Relaxed structures: HfZrS2Te2

Sheets with different numbers of (100) layers were taken from layered HfZrS2Te2, stacked as in the bulk. Indices refer to the conventional cell of the ordered crystal (P2/m). Each sheet stands free in vacuum, and its atoms and in-plane lattice relaxed.

HfZrS2Te2 (P2/m), relaxed in r2SCAN+D3(BJ):
{"group": "P2/m", "cell": {"a": 6.54, "b": 3.794, "c": 6.548, "beta": 96.67}, "sites": [["Hf", "1a", 0, 0, 0], ["S", "2m", 0.2056, 0, 0.6953], ["Te", "2n", 0.2895, 0.5, 0.1963], ["Zr", "1f", 0, 0.5, 0.5]]}

HfZrS2Te2 (P2/m), relaxed in rVV10:
{"group": "P2/m", "cell": {"a": 6.53, "b": 3.829, "c": 6.606, "beta": 96.55}, "sites": [["Hf", "1a", 0, 0, 0], ["S", "2m", 0.2086, 0, 0.6947], ["Te", "2n", 0.2954, 0.5, 0.1965], ["Zr", "1f", 0, 0.5, 0.5]]}

HfZrS2Te2 (P2/m), relaxed in r2SCAN+D3(BJ)-ATM:
{"group": "P2/m", "cell": {"a": 6.558, "b": 3.799, "c": 6.583, "beta": 96.68}, "sites": [["Hf", "1a", 0, 0, 0], ["S", "2m", 0.3047, 0, 0.796], ["Te", "2n", 0.1962, 0.5, 0.2876], ["Zr", "1e", 0.5, 0.5, 0]]}

A sheet of HfZrS2Te2 (P2/m), 1 layer, relaxed in r2SCAN+D3(BJ):
6
Lattice="3.7987 0 0 0 6.5757 0 0 0 16.8323" pbc="T T F"
Te 1.899 1.071 6.536
S 0 4.42 7.085
Hf 0 0 8.416
Zr 1.899 3.288 8.416
S 0 2.155 9.748
Te 1.899 5.505 10.296

A sheet of HfZrS2Te2 (P2/m), 1 layer, relaxed in rVV10:
6
Lattice="3.8284 0 0 0 6.6251 0 0 0 16.8323" pbc="T T F"
Te 1.914 1.082 6.503
S 0 4.452 7.068
Hf 0 0 8.416
Zr 1.914 3.313 8.416
S 0 2.173 9.765
Te 1.914 5.543 10.329

A sheet of HfZrS2Te2 (P2/m), 1 layer, relaxed in r2SCAN+D3(BJ)-ATM:
6
Lattice="3.7997 0 0 0 6.5788 0 0 0 16.8323" pbc="T T F"
Te 1.9 1.071 6.537
S 0 4.423 7.086
Hf 0 0 8.416
Zr 1.9 3.289 8.416
S 0 2.156 9.747
Te 1.9 5.507 10.295

A sheet of HfZrS2Te2 (P2/m), 2 layers, relaxed in r2SCAN+D3(BJ):
12
Lattice="3.8005 0 0 0 6.5555 0 0 0 23.3177" pbc="T T F"
Te 1.9 1.056 6.527
S 0 4.391 7.075
Zr 1.9 3.274 8.403
Hf 0 6.55 8.415
S 0 2.148 9.742
Te 1.9 5.485 10.288
Te 1.9 1.829 13.03
S 0 5.166 13.576
Hf 0 0.764 14.903
Zr 1.9 4.04 14.915
S 0 2.923 16.243
Te 1.9 6.259 16.791

A sheet of HfZrS2Te2 (P2/m), 2 layers, relaxed in rVV10:
12
Lattice="3.8306 0 0 0 6.6089 0 0 0 23.3177" pbc="T T F"
Te 1.915 1.103 6.503
S 0 4.462 7.067
Hf 0 0.034 8.428
Zr 1.915 3.339 8.406
S 0 2.204 9.771
Te 1.915 5.561 10.331
Te 1.915 1.813 12.987
S 0 5.169 13.547
Hf 0 0.731 14.889
Zr 1.915 4.035 14.912
S 0 2.911 16.251
Te 1.915 6.27 16.815

A sheet of HfZrS2Te2 (P2/m), 2 layers, relaxed in r2SCAN+D3(BJ)-ATM:
12
Lattice="3.8035 0 0 0 6.5616 0 0 0 23.3177" pbc="T T F"
Te 1.902 1.059 6.511
S 0 4.398 7.06
Zr 1.902 3.28 8.386
Hf 0 6.559 8.398
S 0 2.153 9.723
Te 1.902 5.493 10.271
Te 1.902 1.828 13.047
S 0 5.168 13.594
Hf 0 0.762 14.92
Zr 1.902 4.041 14.932
S 0 2.923 16.258
Te 1.902 6.262 16.807

A sheet of HfZrS2Te2 (P2/m), 3 layers, relaxed in r2SCAN+D3(BJ):
18
Lattice="3.7974 0 0 0 6.5547 0 0 0 29.8031" pbc="T T F"
Te 1.899 1.098 6.524
S 0 4.434 7.071
Hf 0 0.034 8.413
Zr 1.899 3.313 8.399
S 0 2.186 9.74
Te 1.899 5.521 10.285
Te 1.899 1.824 13.023
S 0 5.158 13.567
Hf 0 0.759 14.902
Zr 1.899 4.036 14.902
S 0 2.914 16.236
Te 1.899 6.248 16.78
Te 1.899 2.551 19.518
S 0 5.886 20.064
Hf 0 1.483 21.391
Zr 1.899 4.759 21.404
S 0 3.638 22.733
Te 1.899 0.42 23.28

A sheet of HfZrS2Te2 (P2/m), 3 layers, relaxed in rVV10:
18
Lattice="3.8285 0 0 0 6.6096 0 0 0 29.8031" pbc="T T F"
Te 1.914 1.148 6.488
S 0 4.51 7.052
Hf 0 0.076 8.415
Zr 1.914 3.381 8.391
S 0 2.246 9.756
Te 1.914 5.602 10.318
Te 1.914 1.844 12.986
S 0 5.2 13.547
Hf 0 0.765 14.902
Zr 1.914 4.07 14.902
S 0 2.94 16.256
Te 1.914 6.295 16.817
Te 1.914 2.537 19.485
S 0 5.893 20.047
Hf 0 1.454 21.388
Zr 1.914 4.758 21.413
S 0 3.629 22.752
Te 1.914 0.382 23.315

A sheet of HfZrS2Te2 (P2/m), 3 layers, relaxed in r2SCAN+D3(BJ)-ATM:
18
Lattice="3.8023 0 0 0 6.5635 0 0 0 29.8031" pbc="T T F"
Te 1.901 1.08 6.493
S 0 4.422 7.041
Hf 0 0.016 8.38
Zr 1.901 3.299 8.366
S 0 2.17 9.705
Te 1.901 5.511 10.251
Te 1.901 1.826 13.023
S 0 5.165 13.569
Hf 0 0.76 14.902
Zr 1.901 4.041 14.902
S 0 2.918 16.234
Te 1.901 6.257 16.781
Te 1.901 2.572 19.552
S 0 5.913 20.099
Hf 0 1.503 21.423
Zr 1.901 4.784 21.437
S 0 3.661 22.763
Te 1.901 0.439 23.311
